Hexagonal LiBeBi from first principles

This crystal was derived from LiBeSb (P63/mmc; itself made from NaBeSb by substitution) by replacing Sb by Bi.

How was it computed?
Structure relaxed by PBE in the program VASP. Also run on that structure: G0W0@PBE (ABINIT). Relaxed separately: the machine-learned potential PET-MAD-S 1.6.

Computing times, on virtual CPUs of a shared server
Method | k-points | One run
PBE (VASP) | 8×8×3 | not given
r2SCAN+D3(BJ) (GPAW) | 8×8×3 | 72 s on 2 CPUs
HSE06@PBE (GPAW) | 4×4×2 | 31 s on 2 CPUs
G0W0@PBE (ABINIT) | 4×4×2 | not given
PET-MAD-S 1.6 | n/a | under 1 s on 1 CPU
One run is the wall time to compute the 6-atom cell from scratch, at fixed geometry with those k-points, plus any analysis of its bands, orbitals and charges, which differs between methods.

A machine-learned potential finds that this structure, once disturbed, distorts and gains at least 83 meV per atom. The G0W0@PBE k-mesh misses a band edge, which was reached by a step of 0.33 eV along the PBE bands. Spin-orbit coupling is left out of the properties listed below, though the crystal holds Bi.

What does the calculation predict?
Band gap (eV): PBE gives 0.80, G0W0@PBE gives 1.21
Formation energy (eV/atom): PBE gives 0.022, PET-MAD-S 1.6 gives −0.038
Volume per atom (Å³): PBE gives 21.18, PET-MAD-S 1.6 gives 20.92
Bulk modulus (GPa): PBE gives 34, PET-MAD-S 1.6 gives 38
Harmonic-mean hole mass (m_e): PBE gives 0.20
Long-wavelength refractive index: PBE gives 4.20

In PBE the gap is indirect; the valence edge is mainly Bi p and Be p; the conduction edge is mainly Be p.

What is known of its stability?
At 0 K, PBE finds it unstable, with imaginary vibration at the zone centre (down to 140i cm⁻¹). In PBE it is unstable against its elements.

Where are the atoms?
data_LiBeBi
_symmetry_space_group_name_H-M 'P63/mmc'
_symmetry_Int_Tables_number 194
_cell_length_a 4.232
_cell_length_b 4.232
_cell_length_c 8.195
_cell_angle_alpha 90
_cell_angle_beta 90
_cell_angle_gamma 120
loop_
_atom_site_label
_atom_site_fract_x
_atom_site_fract_y
_atom_site_fract_z
Li1 0 0 0
Be1 0.6667 0.3333 0.25
Bi1 0.3333 0.6667 0.25